Relaxed structures: MgCd4S2Se3

In MgCd4S2Se3, every Mg atom was replaced by Be or Zn. Each began in the structure of MgCd4S2Se3, and the atoms and the lattice relaxed within its symmetry.

MgCd4S2Se3 (Imm2), relaxed in LDA (CP2K):
{"group": "Imm2", "cell": {"a": 4.195, "b": 4.195, "c": 29.393}, "sites": [["Cd", "2b", 0, 0.5, 0.0058], ["Cd", "2b", 0, 0.5, 0.1998], ["Cd", "2b", 0, 0.5, 0.4007], ["Cd", "2b", 0, 0.5, 0.7957], ["Mg", "2b", 0, 0.5, 0.5978], ["S", "2a", 0, 0, 0.0537], ["S", "2a", 0, 0, 0.2478], ["Se", "2a", 0, 0, 0.4533], ["Se", "2a", 0, 0, 0.6472], ["Se", "2a", 0, 0, 0.8482]]}

BeCd4S2Se3 (Imm2), relaxed in PBEsol (our DFT code):
{"group": "Imm2", "cell": {"a": 4.02, "b": 4.058, "c": 29.672}, "sites": [["Be", "2b", 0, 0.5, 0.5984], ["Cd", "2b", 0, 0.5, 0.0146], ["Cd", "2b", 0, 0.5, 0.1916], ["Cd", "2b", 0, 0.5, 0.4037], ["Cd", "2b", 0, 0.5, 0.7928], ["S", "2a", 0, 0, 0.0652], ["S", "2a", 0, 0, 0.2418], ["Se", "2a", 0, 0, 0.4587], ["Se", "2a", 0, 0, 0.6355], ["Se", "2a", 0, 0, 0.8478]]}

ZnCd4S2Se3 (Imm2), relaxed in r2SCAN (our DFT code):
{"group": "Imm2", "cell": {"a": 4.17, "b": 4.193, "c": 29.876}, "sites": [["Cd", "2b", 0, 0.5, 0.0096], ["Cd", "2b", 0, 0.5, 0.1964], ["Cd", "2b", 0, 0.5, 0.402], ["Cd", "2b", 0, 0.5, 0.7944], ["S", "2a", 0, 0, 0.0584], ["S", "2a", 0, 0, 0.2451], ["Se", "2a", 0, 0, 0.4556], ["Se", "2a", 0, 0, 0.6423], ["Se", "2a", 0, 0, 0.8479], ["Zn", "2b", 0, 0.5, 0.5982]]}

ZnCd4S2Se3 (Imm2), relaxed in PBEsol (our DFT code):
{"group": "Imm2", "cell": {"a": 4.138, "b": 4.161, "c": 29.605}, "sites": [["Cd", "2b", 0, 0.5, 0.0095], ["Cd", "2b", 0, 0.5, 0.1967], ["Cd", "2b", 0, 0.5, 0.4019], ["Cd", "2b", 0, 0.5, 0.7943], ["S", "2a", 0, 0, 0.0583], ["S", "2a", 0, 0, 0.2452], ["Se", "2a", 0, 0, 0.4555], ["Se", "2a", 0, 0, 0.6425], ["Se", "2a", 0, 0, 0.8479], ["Zn", "2b", 0, 0.5, 0.5982]]}

ZnCd4S2Se3 (Imm2), relaxed in LDA (CP2K):
{"group": "Imm2", "cell": {"a": 4.11, "b": 4.135, "c": 29.412}, "sites": [["Cd", "2b", 0, 0.5, 0.0094], ["Cd", "2b", 0, 0.5, 0.1963], ["Cd", "2b", 0, 0.5, 0.402], ["Cd", "2b", 0, 0.5, 0.7946], ["S", "2a", 0, 0, 0.0586], ["S", "2a", 0, 0, 0.2452], ["Se", "2a", 0, 0, 0.4554], ["Se", "2a", 0, 0, 0.6423], ["Se", "2a", 0, 0, 0.848], ["Zn", "2b", 0, 0.5, 0.5982]]}
